Monoclinic Y3Sc4InN8 from first principles

The starting structure is that of ScN (Fm-3m), with 1/8 of the Sc replaced by In and 3/8 of the Sc replaced by Y in one ordered arrangement.

How was it computed?
We optimised the atoms and lattice with plane-wave PBE in VASP, keeping the symmetry. We then ran the hybrid HSE06 (VASP) on the result. For comparison we relaxed it with the machine-learned potential MACE-MPA-0.

Computing times, on virtual CPUs of a shared server
Method | k-points | One run
PBE (VASP) | 4×7×2 | 3.2 min on 2 CPUs
LAK (VASP) | 4×7×2 | 4.5 min on 4 CPUs
HSE06 (VASP) | 2×4×1 | 6.7 min on 4 CPUs
MACE-MPA-0 | n/a | under 1 s on 1 CPU
One run is the wall time to compute the 16-atom cell from scratch, at fixed geometry with those k-points, plus any analysis of its bands, orbitals and charges, which differs between methods.

Where are the atoms?
The crystal is monoclinic (Pm). Its primitive cell in extended XYZ format, in Å:
16
Lattice="-5.78 0 -0.0166 0 3.3238 0 1.8955 0 -10.7927" pbc="T T T"
N -1.843 0 -1.379
N -2.889 1.662 -4.068
N -3.961 0 -6.729
N 0.915 1.662 -9.441
N -4.931 1.662 -1.305
N -0.008 0 -4.059
N -0.822 1.662 -6.784
N -1.976 0 -9.425
Sc -0.046 0 -0.016
Sc -0.964 1.662 -2.691
Sc 0.928 1.662 -5.421
Sc 0.057 0 -8.066
Y -1.928 0 -5.461
Y -1.008 1.662 -10.742
Y -3.883 0 -2.723
In -2.937 1.662 -8.148

What does the calculation predict?
Method | Band gap (eV) | Formation energy (eV/atom) | Volume per atom (Å³) | Bulk modulus (GPa)
PBE | 0.50 | −1.516 | 12.97 | n/a
HSE06 | 1.50 | n/a | n/a | n/a
MACE-MPA-0 | n/a | −1.554 | 12.94 | 177

In PBE the gap is direct; the valence edge is mainly N p; the conduction edge is mainly Sc d and Y d.

What is known of its stability?
At 0 K, MACE-MPA-0 finds no imaginary vibration in a supercell of 32 atoms.